Relaxed structures: NbSe2

One point defect at a time was put into NbSe2: Se vacancy; Nb vacancy; H interstitial. The perfect cell has 24 atoms. Its lattice was held, and the atoms relaxed.

NbSe2 (P63/mmc), relaxed in PBE+D3(BJ) (GPAW):
{"group": "P6_3/mmc", "cell": {"a": 3.42, "c": 12.134}, "sites": [["Nb", "2b", 0, 0, 0.25], ["Se", "4f", "1/3", "2/3", 0.1119]]}

A neutral Se vacancy in NbSe2 (P63/mmc), 24-atom cell, relaxed in PBE+D3(BJ) (GPAW):
{"group": "P3m1", "cell": {"a": 6.84, "c": 12.134}, "sites": [["Nb", "1b", "1/3", "2/3", 0.2522], ["Nb", "1b", "1/3", "2/3", 0.7502], ["Nb", "3d", 0.3241, 0.162, 0.7506], ["Nb", "3d", 0.3693, 0.1847, 0.253], ["Se", "1a", 0, 0, 0.3569], ["Se", "1c", "2/3", "1/3", 0.6167], ["Se", "1c", "2/3", "1/3", 0.8845], ["Se", "3d", 0.0025, 0.5012, 0.1098], ["Se", "3d", 0.1669, 0.3339, 0.8896], ["Se", "3d", 0.167, 0.3339, 0.6111], ["Se", "3d", 0.5, 0.0001, 0.3952]]}

A neutral Nb vacancy in NbSe2 (P63/mmc), 24-atom cell, relaxed in PBE+D3(BJ) (GPAW):
{"group": "P-6m2", "cell": {"a": 6.84, "c": 12.134}, "sites": [["Nb", "1a", 0, 0, 0], ["Nb", "3j", 0.5059, 0.0118, 0], ["Nb", "3k", 0.506, 0.0121, 0.5], ["Se", "2h", "1/3", "2/3", 0.3653], ["Se", "2i", "2/3", "1/3", 0.1445], ["Se", "6n", 0.1677, 0.3354, 0.1362], ["Se", "6n", 0.332, 0.166, 0.3638]]}

A neutral H interstitial in NbSe2 (P63/mmc), 24-atom cell, relaxed in PBE+D3(BJ) (GPAW):
{"group": "P-6m2", "cell": {"a": 6.84, "c": 12.134}, "sites": [["H", "1e", "2/3", "1/3", 0], ["Nb", "1c", "1/3", "2/3", 0], ["Nb", "1d", "1/3", "2/3", 0.5], ["Nb", "3j", 0.3438, 0.1719, 0], ["Nb", "3k", 0.3407, 0.1704, 0.5], ["Se", "2g", 0, 0, 0.1348], ["Se", "2i", "2/3", "1/3", 0.3592], ["Se", "6n", 0.0056, 0.5028, 0.1407], ["Se", "6n", 0.1661, 0.3322, 0.3631]]}
